Relaxed structures: In5Se8

In In5Se8, one In atom in 10 (6-fold site) was replaced by Sc or Pb. All runs used one cell of 26 atoms, in which the atoms and the lattice relaxed.

In5Se8 (I-4m2), relaxed in r2SCAN (doubtful: the cells may differ in a second way, such as a distortion that only some of them made, so their differences needn't come from the stated change):
{"group": "I-4m2", "cell": {"a": 7.766, "c": 11.807}, "sites": [["In", "2a", 0, 0, 0], ["In", "8i", 0, 0.2401, 0.3945], ["Se", "8i", 0, 0.2507, 0.623], ["Se", "8i", 0, 0.2632, 0.1391]]}

Sc substituting for In (6-fold site) in In5Se8 (I-4m2), 1 in 10, relaxed in r2SCAN:
26
Lattice="-5.6067 0 5.6067 -5.6017 -0.0086 -5.6017 -0.0078 -11.2165 -0.0078" pbc="T T T"
In -4.34 -4.285 -4.34
Se -4.235 -6.98 -4.235
Se -7.099 -9.712 -4.093
Se -4.088 -1.519 -4.088
Se -9.7 -9.712 -1.492
Se -7.118 -7.114 -1.511
Se -4.059 -4.122 -1.511
Se -1.489 -1.567 -1.489
Se -4.19 -9.834 -1.386
Se -1.428 -6.996 -1.428
Se -6.998 -1.398 -1.391
In -6.89 -9.913 -1.284
Sc -1.281 -4.348 -1.281
In -4.302 -1.317 -1.286
In -5.616 -5.581 -0.009
In -0.01 -0.011 -0.01
In -4.291 -9.944 1.315
In -1.333 -6.881 1.275
In -6.893 -1.317 1.305
Se -6.992 -9.834 1.416
Se -1.438 -4.18 1.366
Se -4.191 -1.432 1.416
Se -4.109 -7.123 1.497
Se -7.117 -4.122 1.548
Se -4.24 -4.18 4.168
In -4.332 -6.881 4.274

Sc substituting for In (6-fold site) in In5Se8 (I-4m2), 1 in 10, relaxed in PBEsol:
26
Lattice="-5.5448 0 5.5448 -5.5382 -0.0054 -5.5382 -0.0046 -11.1516 -0.0046" pbc="T T T"
In -4.303 -4.256 -4.303
Se -4.18 -6.94 -4.18
Se -7.012 -9.635 -4.038
Se -4.038 -1.515 -4.038
Se -9.583 -9.635 -1.467
Se -7.043 -7.077 -1.499
Se -3.98 -4.09 -1.499
Se -1.474 -1.604 -1.474
Se -4.11 -9.767 -1.378
Se -1.449 -6.969 -1.449
Se -6.941 -1.4 -1.397
In -6.798 -9.86 -1.254
In -4.258 -1.305 -1.263
Sc -1.235 -4.354 -1.235
In -5.555 -5.53 -0.01
In -0.018 -0.018 -0.018
In -1.329 -6.812 1.246
In -4.233 -9.919 1.312
In -6.807 -1.305 1.287
Se -6.923 -9.767 1.435
Se -1.459 -4.119 1.377
Se -4.115 -1.461 1.43
Se -4.068 -7.099 1.476
Se -7.044 -4.09 1.564
Se -4.167 -4.119 4.086
In -4.299 -6.812 4.216

Pb substituting for In (6-fold site) in In5Se8 (I-4m2), 1 in 10, relaxed in r2SCAN:
26
Lattice="-5.6125 0 5.6125 -5.6214 0.0062 -5.6214 0.0067 -11.3781 0.0067" pbc="T T T"
In -5.602 0.007 -5.602
In -6.897 -7.016 -4.292
In -4.306 -4.408 -4.306
Se -4.211 -7.093 -4.211
Se -7.018 -4.287 -4.179
Se -4.109 -1.554 -4.109
Se -7.116 -7.224 -1.504
Se -4.163 -4.128 -1.509
Se -1.52 -1.491 -1.52
Se -4.225 -9.938 -1.403
Se -1.391 -7.147 -1.391
Se -9.791 -4.287 -1.406
Se -7.024 -1.404 -1.411
In -6.926 -10.079 -1.313
In -9.904 -7.016 -1.285
Pb -1.298 -4.404 -1.298
In -4.335 -1.245 -1.316
In -5.596 -5.73 0.017
In -4.316 -10.072 1.296
In -6.928 -1.245 1.278
Se -7.015 -9.938 1.388
Se -7.121 -4.128 1.45
Se -4.236 -1.39 1.376
Se -1.505 -9.842 1.507
Se -4.086 -7.236 1.526
Se -4.106 -9.842 4.108

Pb substituting for In (6-fold site) in In5Se8 (I-4m2), 1 in 10, relaxed in PBEsol:
26
Lattice="-5.5513 0 5.5513 -5.5618 0.0072 -5.5618 0.0076 -11.3567 0.0076" pbc="T T T"
In -5.544 0.006 -5.544
In -4.265 -4.415 -4.265
In -6.82 -6.985 -4.245
Se -4.142 -7.09 -4.142
Se -6.963 -4.271 -4.118
Se -4.063 -1.568 -4.063
Se -7.039 -7.232 -1.488
Se -4.128 -4.094 -1.497
Se -1.505 -1.508 -1.505
Se -4.159 -9.9 -1.407
Se -1.389 -7.165 -1.389
Se -9.669 -4.271 -1.412
Se -6.96 -1.416 -1.409
In -6.849 -10.076 -1.298
In -9.796 -6.985 -1.268
Pb -1.297 -4.422 -1.297
In -4.281 -1.218 -1.299
In -5.536 -5.717 0.016
In -4.27 -10.066 1.281
In -6.85 -1.218 1.27
Se -6.958 -9.9 1.392
Se -7.048 -4.094 1.423
Se -4.169 -1.396 1.382
Se -1.489 -9.807 1.494
Se -4.039 -7.239 1.512
Se -4.058 -9.807 4.062
